Relaxed structures: IrNi2Au

Films of IrNi2Au with (110) faces were cut to different thicknesses. Each has the bulk's composition, and bare surfaces. Indices refer to the conventional cell of the ordered crystal (Pmmm). The in-plane lattice was held at the bulk's, and all atoms relaxed.

The (110) surface of IrNi2Au (Pmmm), 4.3 Å film, spin-polarized, relaxed in PBE (VASP):
8
Lattice="5.5811 0 0 0 4.4959 0 0 0 15.1702" pbc="T T F"
Au 2.791 2.822 6.352
Ni 1.261 0.528 6.519
Ni 4.32 0.528 6.519
Ir 0 2.804 6.599
Ir 0 1.201 8.571
Ni 1.261 3.476 8.652
Ni 4.32 3.476 8.652
Au 2.791 1.183 8.818

The (110) surface of IrNi2Au (Pmmm), 6.5 Å film, spin-polarized, relaxed in PBE (VASP):
12
Lattice="5.5811 0 0 0 4.4959 0 0 0 17.3405" pbc="T T F"
Au 2.791 2.833 6.338
Ni 1.23 0.503 6.547
Ni 4.351 0.503 6.547
Ir 0 2.744 6.605
Ir 0 1.171 8.67
Au 2.791 1.171 8.67
Ni 1.34 3.419 8.67
Ni 4.241 3.419 8.67
Ir 0 4.095 10.735
Ni 1.23 1.839 10.793
Ni 4.351 1.839 10.793
Au 2.791 4.005 11.002

The (110) surface of IrNi2Au (Pmmm), 8.7 Å film, spin-polarized, relaxed in PBE (VASP):
16
Lattice="5.5811 0 0 0 4.4959 0 0 0 19.5107" pbc="T T F"
Au 2.791 2.856 6.344
Ni 1.227 0.504 6.541
Ni 4.355 0.504 6.541
Ir 0 2.751 6.609
Au 2.791 1.179 8.634
Ir 0 1.156 8.68
Ni 1.292 3.412 8.698
Ni 4.289 3.412 8.698
Ni 1.292 1.764 10.813
Ni 4.289 1.764 10.813
Ir 0 4.019 10.831
Au 2.791 3.997 10.876
Ir 0 2.425 12.902
Ni 1.227 0.176 12.97
Ni 4.355 0.176 12.97
Au 2.791 2.32 13.167
